Relaxed structures: SnGeSi2O8

A uniaxial stress strained SnGeSi2O8 along [100]. Positive strain is tensile. Indices refer to the conventional cell of the ordered crystal (Cmm2). On the tetragonal axes of the simpler crystal in which Ge and Sn aren't told apart, [100] is of the type <110>. The atoms and the rest of the lattice relaxed, so that the only stress is the imposed one.

SnGeSi2O8 (Cmm2), +1.2% uniaxial strain along [100], relaxed in PBEsol (ABINIT):
{"group": "Cmm2", "cell": {"a": 6.202, "b": 6.28, "c": 5.745}, "sites": [["Ge", "2a", 0, 0, 0.9893], ["O", "4d", 0.1941, 0.5, 0.9715], ["O", "4d", 0.2036, 0.5, 0.5279], ["O", "4e", 0, 0.1769, 0.2627], ["O", "4e", 0, 0.1976, 0.7383], ["Si", "2a", 0, 0, 0.5111], ["Si", "2b", 0, 0.5, 0.7453], ["Sn", "2b", 0, 0.5, 0.2536]]}

SnGeSi2O8 (Cmm2), +2.4% uniaxial strain along [100], relaxed in PBEsol (ABINIT):
{"group": "Cmm2", "cell": {"a": 6.276, "b": 6.289, "c": 5.722}, "sites": [["Ge", "2a", 0, 0, 0.9897], ["O", "4d", 0.1936, 0.5, 0.9716], ["O", "4d", 0.2027, 0.5, 0.5278], ["O", "4e", 0, 0.1767, 0.2628], ["O", "4e", 0, 0.1967, 0.7381], ["Si", "2a", 0, 0, 0.5107], ["Si", "2b", 0, 0.5, 0.7454], ["Sn", "2b", 0, 0.5, 0.2536]]}

SnGeSi2O8 (Cmm2), +3.6% uniaxial strain along [100], relaxed in PBEsol (ABINIT):
{"group": "Cmm2", "cell": {"a": 6.299, "b": 6.349, "c": 5.701}, "sites": [["Ge", "2a", 0, 0, 0.01], ["O", "4d", 0.1765, 0, 0.7371], ["O", "4d", 0.1958, 0, 0.262], ["O", "4e", 0, 0.2983, 0.4722], ["O", "4e", 0, 0.307, 0.0284], ["Si", "2a", 0, 0, 0.4896], ["Si", "2b", 0, 0.5, 0.2545], ["Sn", "2b", 0, 0.5, 0.7465]]}

SnGeSi2O8 (Cmm2), +3.6% uniaxial strain along [100], other dimensions held, relaxed in PBEsol (ABINIT):
{"group": "Cmm2", "cell": {"a": 6.273, "b": 6.349, "c": 5.767}, "sites": [["Ge", "2a", 0, 0, 0.0104], ["O", "4d", 0.1765, 0, 0.7369], ["O", "4d", 0.1961, 0, 0.262], ["O", "4e", 0, 0.2983, 0.4724], ["O", "4e", 0, 0.3071, 0.0282], ["Si", "2a", 0, 0, 0.4893], ["Si", "2b", 0, 0.5, 0.2547], ["Sn", "2b", 0, 0.5, 0.7464]]}
